Relaxed structures: HgCdSe2

Hydrostatic pressure was applied to HgCdSe2. The atoms and the lattice relaxed at each pressure.

HgCdSe2 (P3m1), relaxed in PBEsol+D3(BJ) (VASP):
{"group": "P3m1", "cell": {"a": 4.282, "c": 6.992}, "sites": [["Cd", "1b", "1/3", "2/3", 0.9983], ["Hg", "1c", "2/3", "1/3", 0.5009], ["Se", "1b", "1/3", "2/3", 0.3732], ["Se", "1c", "2/3", "1/3", 0.8776]]}

HgCdSe2 (P3m1), relaxed in MS2 (VASP):
{"group": "P3m1", "cell": {"a": 4.348, "c": 7.085}, "sites": [["Cd", "1b", "1/3", "2/3", 0.9982], ["Hg", "1c", "2/3", "1/3", 0.5001], ["Se", "1b", "1/3", "2/3", 0.3746], ["Se", "1c", "2/3", "1/3", 0.8771]]}

HgCdSe2 (P3m1), relaxed in rev-vdW-DF2 (CP2K):
{"group": "P3m1", "cell": {"a": 4.403, "c": 7.208}, "sites": [["Cd", "1b", "1/3", "2/3", 0.9988], ["Hg", "1c", "2/3", "1/3", 0.5011], ["Se", "1b", "1/3", "2/3", 0.3727], ["Se", "1c", "2/3", "1/3", 0.8774]]}

HgCdSe2 (P3m1), at 1 GPa, relaxed in PBE (GPAW):
{"group": "P3m1", "cell": {"a": 4.373, "c": 7.143}, "sites": [["Cd", "1b", "1/3", "2/3", 0.9981], ["Hg", "1c", "2/3", "1/3", 0.5011], ["Se", "1b", "1/3", "2/3", 0.3721], ["Se", "1c", "2/3", "1/3", 0.8786]]}

HgCdSe2 (P3m1), at 1 GPa, relaxed in PBEsol+D3(BJ) (VASP):
{"group": "P3m1", "cell": {"a": 4.257, "c": 6.955}, "sites": [["Cd", "1b", "1/3", "2/3", 0.9984], ["Hg", "1c", "2/3", "1/3", 0.501], ["Se", "1b", "1/3", "2/3", 0.373], ["Se", "1c", "2/3", "1/3", 0.8776]]}

HgCdSe2 (P3m1), at 1 GPa, relaxed in MS2 (VASP):
{"group": "P3m1", "cell": {"a": 4.321, "c": 7.042}, "sites": [["Cd", "1b", "1/3", "2/3", 0.9983], ["Hg", "1c", "2/3", "1/3", 0.5002], ["Se", "1b", "1/3", "2/3", 0.3744], ["Se", "1c", "2/3", "1/3", 0.8771]]}

HgCdSe2 (P3m1), at 1 GPa, relaxed in rev-vdW-DF2 (CP2K):
{"group": "P3m1", "cell": {"a": 4.371, "c": 7.16}, "sites": [["Cd", "1b", "1/3", "2/3", 0.9989], ["Hg", "1c", "2/3", "1/3", 0.5013], ["Se", "1b", "1/3", "2/3", 0.3725], ["Se", "1c", "2/3", "1/3", 0.8773]]}

HgCdSe2 (P3m1), at 2 GPa, relaxed in PBE (GPAW):
{"group": "P3m1", "cell": {"a": 4.344, "c": 7.097}, "sites": [["Cd", "1b", "1/3", "2/3", 0.9981], ["Hg", "1c", "2/3", "1/3", 0.5013], ["Se", "1b", "1/3", "2/3", 0.372], ["Se", "1c", "2/3", "1/3", 0.8786]]}

HgCdSe2 (P3m1), at 2 GPa, relaxed in PBEsol+D3(BJ) (VASP):
{"group": "P3m1", "cell": {"a": 4.234, "c": 6.921}, "sites": [["Cd", "1b", "1/3", "2/3", 0.9984], ["Hg", "1c", "2/3", "1/3", 0.5012], ["Se", "1b", "1/3", "2/3", 0.3728], ["Se", "1c", "2/3", "1/3", 0.8776]]}

HgCdSe2 (P3m1), at 2 GPa, relaxed in MS2 (VASP):
{"group": "P3m1", "cell": {"a": 4.295, "c": 7.001}, "sites": [["Cd", "1b", "1/3", "2/3", 0.9981], ["Hg", "1c", "2/3", "1/3", 0.5004], ["Se", "1b", "1/3", "2/3", 0.3742], ["Se", "1c", "2/3", "1/3", 0.8772]]}

HgCdSe2 (P3m1), at 2 GPa, relaxed in rev-vdW-DF2 (CP2K):
{"group": "P3m1", "cell": {"a": 4.342, "c": 7.118}, "sites": [["Cd", "1b", "1/3", "2/3", 0.999], ["Hg", "1c", "2/3", "1/3", 0.5016], ["Se", "1b", "1/3", "2/3", 0.3722], ["Se", "1c", "2/3", "1/3", 0.8773]]}

HgCdSe2 (P3m1), at 3 GPa, relaxed in PBE (GPAW):
{"group": "P3m1", "cell": {"a": 4.318, "c": 7.057}, "sites": [["Cd", "1b", "1/3", "2/3", 0.9981], ["Hg", "1c", "2/3", "1/3", 0.5015], ["Se", "1b", "1/3", "2/3", 0.3718], ["Se", "1c", "2/3", "1/3", 0.8787]]}

HgCdSe2 (P3m1), at 3 GPa, relaxed in PBEsol+D3(BJ) (VASP):
{"group": "P3m1", "cell": {"a": 4.213, "c": 6.89}, "sites": [["Cd", "1b", "1/3", "2/3", 0.9984], ["Hg", "1c", "2/3", "1/3", 0.5014], ["Se", "1b", "1/3", "2/3", 0.3725], ["Se", "1c", "2/3", "1/3", 0.8776]]}

HgCdSe2 (P3m1), at 3 GPa, relaxed in MS2 (VASP):
{"group": "P3m1", "cell": {"a": 4.271, "c": 6.966}, "sites": [["Cd", "1b", "1/3", "2/3", 0.9983], ["Hg", "1c", "2/3", "1/3", 0.5005], ["Se", "1b", "1/3", "2/3", 0.374], ["Se", "1c", "2/3", "1/3", 0.8772]]}

HgCdSe2 (P3m1), at 3 GPa, relaxed in rev-vdW-DF2 (CP2K):
{"group": "P3m1", "cell": {"a": 4.315, "c": 7.08}, "sites": [["Cd", "1b", "1/3", "2/3", 0.999], ["Hg", "1c", "2/3", "1/3", 0.5018], ["Se", "1b", "1/3", "2/3", 0.372], ["Se", "1c", "2/3", "1/3", 0.8772]]}

HgCdSe2 (P3m1), at 4 GPa, relaxed in PBE (GPAW):
{"group": "P3m1", "cell": {"a": 4.293, "c": 7.02}, "sites": [["Cd", "1b", "1/3", "2/3", 0.9981], ["Hg", "1c", "2/3", "1/3", 0.5017], ["Se", "1b", "1/3", "2/3", 0.3716], ["Se", "1c", "2/3", "1/3", 0.8787]]}

HgCdSe2 (P3m1), at 4 GPa, relaxed in PBEsol+D3(BJ) (VASP):
{"group": "P3m1", "cell": {"a": 4.193, "c": 6.861}, "sites": [["Cd", "1b", "1/3", "2/3", 0.9984], ["Hg", "1c", "2/3", "1/3", 0.5016], ["Se", "1b", "1/3", "2/3", 0.3723], ["Se", "1c", "2/3", "1/3", 0.8776]]}

HgCdSe2 (P3m1), at 4 GPa, relaxed in MS2 (VASP):
{"group": "P3m1", "cell": {"a": 4.248, "c": 6.934}, "sites": [["Cd", "1b", "1/3", "2/3", 0.9984], ["Hg", "1c", "2/3", "1/3", 0.5007], ["Se", "1b", "1/3", "2/3", 0.3738], ["Se", "1c", "2/3", "1/3", 0.8771]]}

HgCdSe2 (P3m1), at 4 GPa, relaxed in rev-vdW-DF2 (CP2K):
{"group": "P3m1", "cell": {"a": 4.29, "c": 7.047}, "sites": [["Cd", "1b", "1/3", "2/3", 0.9991], ["Hg", "1c", "2/3", "1/3", 0.5021], ["Se", "1b", "1/3", "2/3", 0.3717], ["Se", "1c", "2/3", "1/3", 0.8771]]}
